Relaxed structures: Sr2HgGe

The Ge and Hg atoms of Sr2HgGe were arranged in different patterns on the sites that they share. All patterns used one cell of 16 atoms with 8 of these sites, and the atoms and the lattice relaxed.

Sr2HgGe (Fm-3m), relaxed in r2SCAN (VASP):
{"group": "Fm-3m", "cell": {"a": 7.811}, "sites": [["Ge", "4b", 0, 0, 0.5], ["Hg", "4a", 0, 0, 0], ["Sr", "8c", 0.25, 0.25, 0.25]]}

Sr2HgGe (Fm-3m), relaxed in PBEsol (GPAW):
{"group": "Fm-3m", "cell": {"a": 7.728}, "sites": [["Ge", "4b", 0, 0, 0.5], ["Hg", "4a", 0, 0, 0], ["Sr", "8c", 0.25, 0.25, 0.25]]}

Sr2HgGe (Fm-3m), relaxed in LDA (VASP):
{"group": "Fm-3m", "cell": {"a": 7.614}, "sites": [["Ge", "4b", 0, 0, 0.5], ["Hg", "4a", 0, 0, 0], ["Sr", "8c", 0.25, 0.25, 0.25]]}

Sr2HgGe (Fm-3m), relaxed in revTPSS (VASP):
{"group": "Fm-3m", "cell": {"a": 7.79}, "sites": [["Ge", "4b", 0, 0, 0.5], ["Hg", "4a", 0, 0, 0], ["Sr", "8c", 0.25, 0.25, 0.25]]}

Sr2HgGe (P4/mmm), P4/mmm order with 67% unlike pairs, relaxed in PBEsol (GPAW):
{"group": "P4/mmm", "cell": {"a": 7.746, "c": 7.636}, "sites": [["Ge", "1a", 0, 0, 0], ["Ge", "1d", 0.5, 0.5, 0.5], ["Ge", "2f", 0, 0.5, 0], ["Hg", "1b", 0, 0, 0.5], ["Hg", "1c", 0.5, 0.5, 0], ["Hg", "2e", 0, 0.5, 0.5], ["Sr", "8r", 0.2487, 0.2487, 0.2422]]}

Sr2HgGe (P4/mmm), P4/mmm order with 67% unlike pairs, relaxed in LDA (VASP):
{"group": "P4/mmm", "cell": {"a": 7.633, "c": 7.518}, "sites": [["Ge", "1a", 0, 0, 0], ["Ge", "1d", 0.5, 0.5, 0.5], ["Ge", "2f", 0, 0.5, 0], ["Hg", "1b", 0, 0, 0.5], ["Hg", "1c", 0.5, 0.5, 0], ["Hg", "2e", 0, 0.5, 0.5], ["Sr", "8r", 0.249, 0.249, 0.2428]]}

Sr2HgGe (Pm-3m), relaxed in PBEsol (GPAW):
{"group": "Pm-3m", "cell": {"a": 7.723}, "sites": [["Ge", "1b", 0.5, 0.5, 0.5], ["Ge", "3c", 0, 0.5, 0.5], ["Hg", "1a", 0, 0, 0], ["Hg", "3d", 0, 0, 0.5], ["Sr", "8g", 0.2615, 0.2615, 0.2615]]}

Sr2HgGe (Pm-3m), relaxed in LDA (VASP):
{"group": "Pm-3m", "cell": {"a": 7.593}, "sites": [["Ge", "1b", 0.5, 0.5, 0.5], ["Ge", "3c", 0, 0.5, 0.5], ["Hg", "1a", 0, 0, 0], ["Hg", "3d", 0, 0, 0.5], ["Sr", "8g", 0.2592, 0.2592, 0.2592]]}

Sr2HgGe (Pm-3m), relaxed in revTPSS (VASP):
{"group": "Pm-3m", "cell": {"a": 7.779}, "sites": [["Ge", "1b", 0.5, 0.5, 0.5], ["Ge", "3c", 0, 0.5, 0.5], ["Hg", "1a", 0, 0, 0], ["Hg", "3d", 0, 0, 0.5], ["Sr", "8g", 0.2607, 0.2607, 0.2607]]}

Sr2HgGe (P4/mmm), P4/mmm order with 33% unlike pairs, relaxed in r2SCAN (VASP):
{"group": "P4/mmm", "cell": {"a": 3.91, "c": 7.791}, "sites": [["Ge", "1b", 0, 0, 0.5], ["Hg", "1a", 0, 0, 0], ["Sr", "2h", 0.5, 0.5, 0.2671]]}

Sr2HgGe (P4/mmm), P4/mmm order with 33% unlike pairs, relaxed in PBEsol (GPAW):
{"group": "P4/mmm", "cell": {"a": 3.867, "c": 7.694}, "sites": [["Ge", "1b", 0, 0, 0.5], ["Hg", "1a", 0, 0, 0], ["Sr", "2h", 0.5, 0.5, 0.2657]]}

Sr2HgGe (P4/mmm), P4/mmm order with 33% unlike pairs, relaxed in LDA (VASP):
{"group": "P4/mmm", "cell": {"a": 3.811, "c": 7.566}, "sites": [["Ge", "1b", 0, 0, 0.5], ["Hg", "1a", 0, 0, 0], ["Sr", "2h", 0.5, 0.5, 0.2645]]}
